Computed properties of C2H8Cl2N4Se2Zn (P-1)

This crystal was built from C2H8Cl2N4O2Zn (P-1) by replacing O by Se.

How was it computed?
VASP relaxed the cell in HSE06+D3, with PBE PAW potentials (H, C, N, Cl, Zn, Se), a 520 eV cutoff, Gaussian smearing of 0.02 eV, 25% exact exchange screened at 0.2 1/Å, and energies, forces and stresses corrected to twice the k-points along each axis by r2SCAN's change. A copy was also relaxed with r2SCAN+D3(BJ) (our DFT code).

Computing times, on virtual CPUs of a shared AMD EPYC server
Method | k-points | One run
HSE06+D3 (VASP) | 3×3×2 | not given
r2SCAN+D3(BJ) (our DFT code) | 4×4×2 | 71 s on 2 CPUs
TM (VASP) | 4×4×2 | not given
mBJ (VASP) | 4×4×2 | not given
DD-RSH-CAM (VASP) | 2×2×1 | not given
One run is the wall time to compute the 38-atom cell from scratch, at fixed geometry with those k-points, plus any analysis of its bands, orbitals and charges, which differs between methods. One run of DD-RSH-CAM (VASP) leaves out the run for its permittivity. Semilocal runs correct the energies, forces and stresses of HSE06+D3 (VASP) for a coarse k-mesh, and a single run's time leaves them out.

An atom moved by 1.3 Å as the cell relaxed, so its bonds may not be those that it was built with. The formation energy's elemental references include diamond-cubic C. HSE06+D3 (VASP): In tests on layered crystals, this functional mostly had a layer's own lattice within 1%, but put the layers 2 to 3% too far apart. The HSE06+D3 k-mesh is coarse, which can put its gap about 0.05 eV off.

Where are the atoms?
data_C2H8Cl2N4Se2Zn
_symmetry_space_group_name_H-M 'P-1'
_symmetry_Int_Tables_number 2
_cell_length_a 7.153
_cell_length_b 7.331
_cell_length_c 12.092
_cell_angle_alpha 80.69
_cell_angle_beta 75.65
_cell_angle_gamma 63.84
loop_
_atom_site_label
_atom_site_fract_x
_atom_site_fract_y
_atom_site_fract_z
H1 0.2487 0.0058 0.5988
H2 0.6847 0.2426 0.4279
H3 0.0416 0.6445 0.608
H4 0.2174 0.183 0.3469
H5 0.1854 0.6314 0.0163
H6 0.0847 0.7563 0.144
H7 0.3032 0.1282 0.075
H8 0.0313 0.2901 0.113
C1 0.9985 0.0716 0.3634
C2 0.1273 0.1757 0.9571
N1 0.7972 0.1072 0.3992
N2 0.1564 0.2005 0.0556
N3 0.0616 0.2171 0.3615
N4 0.06 0.7247 0.0716
Se1 0.1849 0.8095 0.3163
Se2 0.6484 0.0151 0.1418
Cl1 0.67 0.4742 0.1772
Cl2 0.3137 0.3119 0.5638
Zn1 0.4425 0.2405 0.729

What is known of its stability?
At 0 K, rVV10 in our DFT code finds no imaginary vibration at the zone centre.

What does the calculation predict?
Property | Method and value
Band gap (eV) | HSE06+D3 gives 4.69, r2SCAN+D3(BJ) gives 3.83
Formation energy (eV/atom) | r2SCAN+D3(BJ) gives −0.419
Volume per atom (Å³) | HSE06+D3 gives 14.48, r2SCAN+D3(BJ) gives 14.02

In HSE06+D3 the gap is nearly direct. The hybrid DD-RSH-CAM in the program VASP disagrees on the band gap, giving 6.39 eV.